Relaxed structures from a DFT study of interstitial H in Nb2O5 (C2/c)

They can include metastable forms and reference structures, such as a clean host or a free molecule. Learned potentials proposed many of the starting structures, and made any amorphous part.

A periodic cell (HNb20O50, net moment 1 μB), relaxed in HSE06:
71
Lattice="6.3972 -7.3394 0.0298 -7.8231 -2.4465 5.3619 -4.9713 -7.3394 -5.4214" pbc="T T T"
Nb -0.739 -13.517 -4.082
Nb -3.511 -11.039 -4.077
O -5.325 -6.783 -4.1
Nb -3.51 -6.184 -4.085
H 1.431 -11.4 -3.597
O -1.724 -15.022 -3.394
O -1.735 -10.122 -3.419
O 2.043 -11.843 -2.995
O -4.216 -9.511 -2.856
O -0.756 -12.497 -2.618
O -7.122 -10.051 -2.618
O -0.756 -7.597 -2.625
O -3.269 -6.952 -2.061
O -3.257 -11.908 -2.043
O 3.201 -9.432 -2.008
Nb -4.237 -13.418 -1.367
O -6.04 -12.799 -1.392
Nb -1.44 -10.984 -1.387
O 0.309 -10.349 -1.356
Nb -7.826 -8.534 -1.409
Nb -4.221 -8.522 -1.377
O -6.035 -7.905 -1.377
Nb -1.445 -6.064 -1.388
O 0.364 -5.45 -1.372
Nb 2.156 -6.079 -1.343
Nb 2.173 -10.878 -1.205
O -8.836 -11.909 -0.751
O -2.442 -14.357 -0.713
O -2.47 -9.435 -0.718
O 3.967 -6.999 -0.679
O -2.402 -4.557 -0.705
O -4.931 -14.957 -0.163
O -4.946 -10.049 -0.153
O -4.927 -5.152 -0.16
O 1.47 -7.596 -0.124
O 1.461 -2.722 -0.139
O -7.829 -14.398 0.091
O -1.463 -11.984 0.098
O -7.856 -9.54 0.068
O -1.462 -7.08 0.079
O -1.443 -2.181 0.106
O -3.955 -12.566 0.647
O -10.352 -10.137 0.608
O -3.954 -7.668 0.647
O 2.454 -5.23 0.673
O -3.926 -2.752 0.703
O -6.74 -11.71 1.319
Nb -8.531 -11.056 1.279
Nb -4.934 -11.028 1.328
O -0.363 -9.236 1.32
Nb -2.159 -8.593 1.295
O -6.755 -6.79 1.299
Nb -8.552 -6.144 1.279
Nb -4.96 -6.15 1.316
O -0.339 -4.338 1.346
Nb -2.134 -3.717 1.332
Nb 1.417 -8.575 1.367
O -3.155 -10.113 1.971
O -9.591 -7.657 1.961
O -3.151 -5.223 1.981
O -5.654 -9.53 2.544
O -5.648 -4.638 2.529
O 0.748 -7.083 2.572
O -2.171 -7.597 2.778
O -8.553 -5.15 2.754
O -4.661 -2.119 3.346
O -4.657 -7.012 3.35
Nb -2.857 -10.979 4.018
O -1.053 -10.348 4.019
Nb -2.865 -6.097 4.007
Nb -5.655 -3.639 4.005

A periodic cell (HNb20O50, net moment 1 μB), relaxed in HSE06:
71
Lattice="6.3972 -7.3394 0.0298 -7.8231 -2.4465 5.3619 -4.9713 -7.3394 -5.4214" pbc="T T T"
Nb -0.719 -13.458 -4.075
Nb -3.519 -11.014 -4.054
O -5.321 -6.762 -4.077
Nb -3.54 -6.104 -4.035
O -1.717 -14.979 -3.398
O -1.713 -10.091 -3.391
O 2.186 -11.951 -2.797
O -4.207 -9.506 -2.837
O -0.731 -12.463 -2.592
O -7.114 -10.015 -2.615
O -0.711 -7.581 -2.565
O -3.217 -11.88 -2.019
O 3.151 -9.435 -1.996
O -3.22 -6.986 -2.018
Nb -4.225 -13.393 -1.351
O -6.02 -12.762 -1.378
Nb -1.428 -10.963 -1.361
Nb -7.817 -8.506 -1.38
Nb -4.219 -8.507 -1.36
O -6.011 -7.874 -1.378
Nb -1.421 -6.065 -1.354
Nb 2.174 -10.943 -1.316
O 0.371 -10.329 -1.338
Nb 2.182 -6.045 -1.327
O 0.373 -5.432 -1.33
O -2.42 -14.314 -0.689
O -8.791 -11.869 -0.718
O -2.422 -9.436 -0.695
O 3.942 -6.962 -0.667
O -2.43 -4.546 -0.689
O -4.917 -14.911 -0.131
O -4.919 -10.033 -0.143
O 1.463 -7.574 -0.103
O -4.92 -5.147 -0.14
O 1.479 -2.683 -0.112
O -7.847 -14.392 0.07
O -1.423 -11.93 0.14
O -7.83 -9.494 0.098
O -1.439 -7.068 0.123
O -1.456 -2.172 0.121
O -3.931 -12.543 0.67
O -10.312 -10.068 0.696
O -3.937 -7.665 0.662
O 2.456 -5.195 0.699
O -3.947 -2.753 0.671
O -6.724 -11.652 1.335
Nb -8.522 -11.028 1.324
Nb -4.928 -11.016 1.34
Nb -2.12 -8.588 1.333
O -6.737 -6.761 1.317
Nb -4.925 -6.157 1.329
Nb -8.545 -6.149 1.309
Nb -2.136 -3.67 1.331
O -0.327 -9.246 1.373
Nb 1.478 -8.553 1.378
O -0.344 -4.317 1.353
H -6.306 -3.963 1.759
O -3.144 -10.097 1.999
O -9.535 -7.655 1.988
O -3.178 -5.186 2.011
O -5.763 -4.466 2.382
O -5.627 -9.485 2.559
O 0.753 -7.057 2.596
O -2.17 -7.571 2.79
O -8.567 -5.134 2.773
O -4.685 -6.923 3.353
O -4.609 -2.067 3.377
Nb -2.849 -10.951 4.03
Nb -2.855 -6.036 4.024
O -1.105 -10.32 4.063
Nb -5.636 -3.516 4.177

A periodic cell (HNb20O50, charge -1), relaxed in HSE06:
71
Lattice="6.3972 -7.3394 0.0298 -7.8231 -2.4465 5.3619 -4.9713 -7.3394 -5.4214" pbc="T T T"
Nb -0.74 -13.508 -4.09
Nb -3.508 -11.029 -4.072
O -5.319 -6.778 -4.081
Nb -3.509 -6.191 -4.071
H 1.439 -11.415 -3.545
O -1.717 -15.025 -3.391
O -1.749 -10.12 -3.42
O 2.062 -11.841 -2.946
O -4.223 -9.511 -2.861
O -0.751 -12.482 -2.62
O -7.115 -10.053 -2.625
O -0.752 -7.598 -2.632
O -3.256 -6.954 -2.064
O -3.274 -11.909 -2.031
O 3.189 -9.425 -1.981
Nb -4.243 -13.426 -1.362
O -6.049 -12.801 -1.399
Nb -1.451 -10.999 -1.4
O 0.348 -10.325 -1.35
Nb -7.822 -8.53 -1.422
Nb -4.219 -8.538 -1.364
O -6.043 -7.909 -1.366
Nb -1.461 -6.051 -1.409
O 0.357 -5.448 -1.392
Nb 2.147 -6.082 -1.339
Nb 2.127 -10.85 -1.157
O -8.846 -11.919 -0.757
O -2.434 -14.356 -0.711
O -2.501 -9.442 -0.718
O 3.968 -6.998 -0.683
O -2.4 -4.534 -0.7
O -4.907 -5.138 -0.158
O -4.934 -14.949 -0.147
O -4.951 -10.057 -0.15
O 1.469 -7.58 -0.137
O 1.454 -2.729 -0.143
O -7.822 -14.405 0.097
O -1.452 -11.984 0.1
O -7.865 -9.545 0.058
O -1.47 -7.079 0.059
O -1.428 -2.172 0.107
O -3.941 -12.566 0.647
O -10.363 -10.142 0.602
O -3.969 -7.673 0.647
O 2.457 -5.223 0.67
O -3.892 -2.769 0.689
O -6.745 -11.707 1.315
Nb -8.526 -11.054 1.266
Nb -4.931 -11.025 1.344
O -0.363 -9.24 1.321
Nb -2.149 -8.6 1.267
O -6.752 -6.779 1.285
Nb -4.961 -6.159 1.325
Nb -8.558 -6.133 1.266
O -0.329 -4.357 1.34
Nb -2.12 -3.725 1.326
Nb 1.418 -8.568 1.359
O -3.154 -10.113 1.968
O -9.597 -7.663 1.966
O -3.149 -5.219 1.979
O -5.655 -9.532 2.542
O -5.656 -4.639 2.527
O 0.751 -7.092 2.569
O -2.179 -7.599 2.769
O -8.561 -5.146 2.753
O -4.662 -7.011 3.333
O -4.662 -2.125 3.337
Nb -2.855 -10.979 4.013
O -1.047 -10.349 4.026
Nb -2.858 -6.117 3.993
Nb -5.646 -3.64 4.004

A periodic cell (HNb20O50, charge +1), relaxed in DD-RSH-CAM:
71
Lattice="6.3972 -7.3394 0.0298 -7.8231 -2.4465 5.3619 -4.9713 -7.3394 -5.4214" pbc="T T T"
Nb -0.728 -13.447 -4.078
Nb -3.513 -11.013 -4.054
O 1.077 -14.044 -4.044
Nb -3.545 -6.056 -4
O -1.725 -14.974 -3.383
O -1.715 -10.077 -3.401
O 2.192 -11.944 -2.765
O -4.192 -9.51 -2.827
O -0.747 -12.452 -2.616
O -7.163 -10.007 -2.632
O -0.744 -7.565 -2.611
O -3.221 -11.887 -2.029
O 3.182 -9.438 -1.98
O -3.221 -6.994 -2.034
O -6.029 -12.804 -1.373
Nb -1.435 -10.965 -1.374
Nb -7.808 -8.504 -1.388
Nb -4.207 -8.519 -1.363
O -6.015 -7.915 -1.367
Nb -1.434 -6.065 -1.363
Nb -4.219 -13.394 -1.344
Nb 2.165 -10.943 -1.286
O 0.372 -10.353 -1.34
Nb 2.174 -6.048 -1.332
O 0.371 -5.472 -1.345
O -2.424 -14.326 -0.686
O -8.854 -11.878 -0.744
O -2.425 -9.44 -0.694
O 3.964 -6.995 -0.67
O -2.425 -4.55 -0.676
O -4.909 -14.895 -0.096
O -4.904 -10.028 -0.132
O 1.479 -7.567 -0.094
O -4.904 -5.117 -0.101
O 1.484 -2.687 -0.106
O -7.881 -14.398 0.042
O -1.437 -11.934 0.108
O -7.862 -9.512 0.07
O -1.453 -7.078 0.095
O -1.464 -2.157 0.104
O -10.36 -10.081 0.621
O -3.942 -7.654 0.646
O -3.927 -12.528 0.663
O 2.449 -5.194 0.686
O -3.943 -2.735 0.67
O -6.719 -11.622 1.334
Nb -8.5 -11.027 1.31
Nb -4.912 -10.999 1.339
Nb -2.11 -8.582 1.322
O -6.735 -6.714 1.315
Nb -4.91 -6.174 1.329
Nb -8.543 -6.13 1.298
Nb -2.153 -3.678 1.336
O -0.322 -9.216 1.375
Nb 1.481 -8.527 1.38
O -0.35 -4.264 1.355
H -6.24 -3.972 1.845
O -3.134 -10.082 1.995
O -9.54 -7.632 1.991
O -3.17 -5.188 2.015
O -5.718 -4.491 2.468
O -5.611 -9.501 2.577
O 0.765 -7.064 2.618
O -8.563 -5.106 2.749
O -2.187 -7.561 2.769
O -4.686 -6.946 3.334
O -4.673 -2.09 3.401
Nb -2.882 -10.975 4.026
Nb -2.856 -6.057 4.004
O -1.028 -10.356 4.052
Nb -5.646 -3.502 4.215

A periodic cell (HNb20O50, net moment 1 μB), relaxed in DD-RSH-CAM:
71
Lattice="6.3972 -7.3394 0.0298 -7.8231 -2.4465 5.3619 -4.9713 -7.3394 -5.4214" pbc="T T T"
Nb -0.741 -13.509 -4.089
Nb -3.508 -11.032 -4.07
O -5.325 -6.748 -4.103
Nb -3.507 -6.18 -4.082
H 1.444 -11.414 -3.583
O -1.722 -15.008 -3.388
O -1.734 -10.112 -3.415
O 2.055 -11.849 -2.987
O -4.199 -9.519 -2.832
O -0.77 -12.488 -2.641
O -7.139 -10.042 -2.64
O -0.772 -7.589 -2.648
O -3.271 -6.963 -2.068
O -3.256 -11.92 -2.049
O 3.205 -9.441 -2.016
Nb -4.233 -13.424 -1.358
O -6.039 -12.837 -1.39
Nb -1.44 -10.988 -1.393
Nb -7.83 -8.541 -1.416
Nb -4.219 -8.527 -1.368
O -6.035 -7.944 -1.377
Nb -1.449 -6.07 -1.397
O 0.364 -5.489 -1.373
O 0.302 -10.385 -1.348
Nb 2.16 -6.087 -1.336
Nb 2.18 -10.886 -1.205
O -2.439 -14.368 -0.707
O -8.834 -11.919 -0.746
O -2.47 -9.445 -0.712
O 3.968 -7.009 -0.673
O -2.398 -4.57 -0.703
O -4.915 -14.952 -0.145
O -4.93 -10.041 -0.13
O 1.485 -7.587 -0.101
O -4.913 -5.144 -0.138
O 1.477 -2.714 -0.117
O -7.87 -9.55 0.046
O -7.843 -14.405 0.07
O -1.483 -11.991 0.077
O -1.479 -7.09 0.055
O -1.462 -2.188 0.082
O -3.957 -12.556 0.642
O -10.354 -10.129 0.601
O -3.955 -7.657 0.643
O 2.453 -5.22 0.669
O -3.934 -2.74 0.698
O -6.739 -11.674 1.322
Nb -8.533 -11.051 1.271
Nb -4.93 -11.022 1.338
O -0.363 -9.192 1.323
Nb -2.163 -8.584 1.288
O -6.755 -6.75 1.298
Nb -8.556 -6.138 1.272
Nb -4.955 -6.142 1.322
O -0.341 -4.295 1.346
Nb -2.141 -3.707 1.322
Nb 1.421 -8.567 1.376
O -3.153 -10.101 1.975
O -9.592 -7.649 1.965
O -3.148 -5.211 1.986
O -5.637 -9.538 2.566
O 0.764 -7.089 2.594
O -5.631 -4.648 2.551
O -8.568 -5.143 2.732
O -2.188 -7.588 2.758
O -4.658 -7.022 3.347
O -4.663 -2.129 3.342
Nb -2.864 -10.986 4.009
O -1.053 -10.388 4.018
Nb -2.869 -6.103 4
Nb -5.651 -3.646 4.012

A periodic cell (HNb20O50, charge -1), relaxed in DD-RSH-CAM:
71
Lattice="6.3972 -7.3394 0.0298 -7.8231 -2.4465 5.3619 -4.9713 -7.3394 -5.4214" pbc="T T T"
Nb -0.741 -13.501 -4.097
Nb -3.505 -11.023 -4.064
O -5.318 -6.741 -4.085
Nb -3.506 -6.185 -4.066
H 1.452 -11.429 -3.522
O -1.715 -15.011 -3.387
O -1.747 -10.109 -3.416
O 2.077 -11.848 -2.93
O -4.207 -9.518 -2.839
O -0.766 -7.591 -2.656
O -0.763 -12.472 -2.644
O -7.131 -10.045 -2.649
O -3.257 -6.965 -2.071
O -3.275 -11.921 -2.036
O 3.191 -9.432 -1.986
Nb -4.239 -13.434 -1.355
O -6.047 -12.84 -1.399
Nb -1.452 -11.002 -1.406
Nb -7.824 -8.54 -1.432
Nb -4.218 -8.544 -1.356
O -6.044 -7.947 -1.368
Nb -1.463 -6.058 -1.417
O 0.357 -5.486 -1.391
O 0.344 -10.36 -1.341
Nb 2.149 -6.089 -1.331
Nb 2.129 -10.854 -1.148
O -8.845 -11.928 -0.753
O -2.432 -14.369 -0.708
O -2.504 -9.449 -0.713
O 3.969 -7.007 -0.678
O -2.396 -4.548 -0.7
O -4.918 -14.942 -0.128
O -4.937 -10.048 -0.127
O 1.485 -7.57 -0.114
O -4.893 -5.127 -0.132
O 1.47 -2.72 -0.12
O -7.878 -9.557 0.035
O -1.488 -7.088 0.037
O -7.838 -14.411 0.074
O -1.471 -11.995 0.078
O -1.442 -2.18 0.084
O -3.944 -12.557 0.643
O -10.363 -10.131 0.596
O -3.971 -7.662 0.641
O 2.456 -5.213 0.666
O -3.888 -2.752 0.688
O -6.744 -11.673 1.318
Nb -8.526 -11.048 1.257
O -0.367 -9.199 1.32
Nb -2.154 -8.592 1.26
O -6.752 -6.742 1.287
Nb -4.959 -6.151 1.333
Nb -8.56 -6.127 1.257
O -0.33 -4.314 1.341
Nb -2.127 -3.718 1.313
Nb -4.928 -11.02 1.352
Nb 1.419 -8.563 1.366
O -3.154 -10.103 1.971
O -9.597 -7.655 1.97
O -3.148 -5.208 1.983
O -5.64 -4.648 2.549
O -5.639 -9.541 2.564
O 0.768 -7.1 2.591
O -2.197 -7.589 2.747
O -8.577 -5.139 2.73
O -4.663 -7.022 3.331
O -4.665 -2.136 3.331
Nb -2.86 -10.985 4.004
O -1.048 -10.389 4.024
Nb -2.861 -6.123 3.985
Nb -5.644 -3.647 4.012

A periodic cell (HNb20O50, net moment 1 μB), relaxed in DD-RSH-CAM:
71
Lattice="6.3972 -7.3394 0.0298 -7.8231 -2.4465 5.3619 -4.9713 -7.3394 -5.4214" pbc="T T T"
Nb -0.723 -13.45 -4.082
O 1.076 -14.058 -4.045
Nb -3.515 -11.006 -4.048
Nb -3.535 -6.094 -4.024
O -1.715 -14.967 -3.395
O -1.711 -10.079 -3.386
O 2.202 -11.957 -2.775
O -4.19 -9.515 -2.815
O -0.748 -12.454 -2.614
O -7.129 -10.008 -2.637
O -0.729 -7.572 -2.587
O -3.218 -11.89 -2.021
O 3.149 -9.447 -2.001
O -3.221 -6.996 -2.022
O -6.02 -12.802 -1.378
Nb -1.431 -10.97 -1.368
Nb -7.822 -8.512 -1.389
Nb -4.216 -8.515 -1.352
O -6.011 -7.914 -1.379
Nb -1.425 -6.073 -1.361
Nb -4.222 -13.4 -1.343
Nb 2.177 -10.95 -1.308
O 0.371 -10.367 -1.337
Nb 2.185 -6.051 -1.319
O 0.373 -5.471 -1.33
O -2.419 -14.323 -0.684
O -8.787 -11.882 -0.714
O -2.42 -9.447 -0.69
O 3.942 -6.973 -0.661
O -2.428 -4.557 -0.684
O -4.901 -14.902 -0.109
O -4.903 -10.025 -0.12
O 1.479 -7.565 -0.081
O -4.903 -5.142 -0.122
O 1.493 -2.674 -0.089
O -7.864 -14.401 0.046
O -1.436 -11.936 0.12
O -7.848 -9.501 0.075
O -1.454 -7.077 0.101
O -1.476 -2.18 0.1
O -3.932 -12.533 0.666
O -10.319 -10.055 0.691
O -3.938 -7.656 0.656
O 2.455 -5.184 0.693
O -3.95 -2.744 0.666
O -6.726 -11.61 1.335
Nb -8.527 -11.019 1.315
Nb -4.926 -11.01 1.348
Nb -2.122 -8.583 1.325
O -6.737 -6.725 1.315
Nb -4.921 -6.153 1.333
Nb -8.548 -6.141 1.301
Nb -2.141 -3.664 1.324
O -0.326 -9.212 1.377
Nb 1.481 -8.547 1.386
O -0.344 -4.278 1.352
H -6.296 -3.977 1.771
O -3.143 -10.087 2.004
O -9.534 -7.642 1.994
O -3.178 -5.177 2.015
O -5.75 -4.471 2.39
O -5.611 -9.493 2.581
O 0.77 -7.065 2.618
O -2.185 -7.564 2.767
O -8.581 -5.125 2.751
O -4.687 -6.933 3.346
O -4.605 -2.075 3.369
Nb -2.852 -10.956 4.024
Nb -2.858 -6.043 4.015
O -1.112 -10.356 4.071
Nb -5.629 -3.522 4.178

A periodic cell (HNb20O50, charge +1), relaxed in HSE06:
71
Lattice="6.3972 -7.3394 0.0298 -7.8231 -2.4465 5.3619 -4.9713 -7.3394 -5.4214" pbc="T T T"
Nb -0.717 -13.477 -4.058
Nb -3.492 -11.007 -4.061
O -5.31 -6.753 -4.076
Nb -3.488 -6.179 -4.066
H 1.572 -11.296 -3.54
O -1.718 -14.984 -3.376
O -1.711 -10.093 -3.4
O 2.09 -11.826 -2.912
O -4.202 -9.492 -2.836
O -0.727 -12.456 -2.591
O -7.125 -10.021 -2.618
O -0.746 -7.571 -2.598
O -3.215 -11.874 -2.006
O 3.153 -9.419 -1.959
O -3.258 -6.936 -2.049
O -6.025 -12.76 -1.37
Nb -1.453 -10.969 -1.357
Nb -7.827 -8.505 -1.383
Nb -4.227 -8.487 -1.369
O -6.027 -7.879 -1.373
Nb -1.427 -6.05 -1.377
Nb -4.236 -13.382 -1.323
O 0.398 -10.321 -1.344
Nb 2.174 -6.047 -1.323
O 0.369 -5.426 -1.342
Nb 2.176 -10.838 -1.155
O -2.427 -14.325 -0.681
O -8.823 -11.876 -0.728
O -2.434 -9.431 -0.705
O 3.971 -6.975 -0.663
O -2.454 -4.529 -0.716
O -4.928 -5.144 -0.161
O -4.919 -14.912 -0.121
O -4.933 -10.022 -0.146
O 1.472 -7.565 -0.089
O 1.477 -2.697 -0.125
O -7.819 -14.372 0.1
O -1.448 -11.935 0.126
O -7.835 -9.515 0.089
O -1.465 -7.051 0.097
O -1.449 -2.162 0.121
O -10.336 -10.112 0.624
O -3.941 -12.531 0.676
O -3.945 -7.652 0.663
O 2.47 -5.199 0.698
O -3.96 -2.751 0.659
O -6.719 -11.701 1.344
Nb -8.505 -11.036 1.302
Nb -4.921 -10.98 1.34
O -0.348 -9.194 1.346
Nb -2.148 -8.563 1.323
O -6.746 -6.75 1.325
Nb -8.546 -6.132 1.315
Nb -4.941 -6.126 1.328
Nb -2.102 -3.693 1.346
Nb 1.423 -8.51 1.412
O -0.323 -4.321 1.364
O -3.152 -10.092 2.005
O -9.568 -7.644 1.981
O -3.144 -5.195 1.987
O -5.634 -4.609 2.541
O -5.649 -9.502 2.566
O 0.749 -7.043 2.606
O -2.154 -7.569 2.798
O -8.571 -5.121 2.782
O -4.644 -6.983 3.365
O -4.645 -2.09 3.363
Nb -2.832 -10.942 4.042
Nb -2.856 -6.064 4.025
Nb -5.637 -3.62 4.02
O -1.042 -10.32 4.055

A periodic cell (HNb20O50, charge +1), relaxed in DD-RSH-CAM:
71
Lattice="6.3972 -7.3394 0.0298 -7.8231 -2.4465 5.3619 -4.9713 -7.3394 -5.4214" pbc="T T T"
Nb -0.72 -13.469 -4.065
Nb -3.486 -11 -4.053
Nb -3.484 -6.175 -4.062
O 1.088 -14.054 -4.047
H 1.584 -11.311 -3.517
O -1.716 -14.971 -3.371
O -1.709 -10.082 -3.397
O 2.105 -11.831 -2.895
O -4.185 -9.501 -2.814
O -0.74 -12.446 -2.614
O -7.141 -10.011 -2.642
O -0.762 -7.562 -2.622
O -3.26 -6.946 -2.057
O -3.215 -11.884 -2.01
O 3.151 -9.43 -1.961
O -6.025 -12.799 -1.37
Nb -1.456 -10.975 -1.366
Nb -7.831 -8.512 -1.392
Nb -4.223 -8.495 -1.361
O -6.027 -7.919 -1.374
Nb -1.431 -6.057 -1.388
Nb -4.232 -13.389 -1.315
O 0.398 -10.357 -1.34
Nb 2.177 -6.054 -1.315
O 0.368 -5.465 -1.343
Nb 2.177 -10.841 -1.147
O -2.425 -14.336 -0.675
O -8.821 -11.886 -0.723
O -2.434 -9.442 -0.7
O 3.973 -6.986 -0.657
O -2.457 -4.538 -0.715
O -4.904 -14.904 -0.101
O -4.919 -10.014 -0.123
O 1.488 -7.555 -0.067
O -4.913 -5.133 -0.136
O 1.493 -2.689 -0.102
O -7.834 -14.38 0.079
O -1.463 -11.944 0.104
O -7.851 -9.524 0.066
O -1.484 -7.059 0.072
O -1.465 -2.172 0.099
O -10.339 -10.102 0.616
O -3.962 -2.74 0.65
O -3.943 -12.521 0.67
O -3.948 -7.641 0.657
O 2.47 -5.188 0.693
O -6.719 -11.663 1.346
Nb -8.508 -11.029 1.293
Nb -4.916 -10.974 1.35
O -0.349 -9.151 1.346
Nb -2.154 -8.554 1.314
O -6.747 -6.71 1.325
Nb -8.55 -6.125 1.307
Nb -4.938 -6.119 1.338
Nb -2.103 -3.686 1.339
Nb 1.426 -8.501 1.421
O -0.322 -4.282 1.363
O -3.151 -10.081 2.008
O -9.568 -7.635 1.985
O -3.141 -5.184 1.991
O -5.632 -9.51 2.587
O 0.766 -7.05 2.627
O -5.617 -4.617 2.565
O -2.172 -7.559 2.776
O -8.589 -5.114 2.76
O -4.646 -6.994 3.363
O -4.647 -2.101 3.357
Nb -2.838 -10.949 4.033
Nb -2.86 -6.072 4.018
Nb -5.633 -3.626 4.029
O -1.043 -10.361 4.053
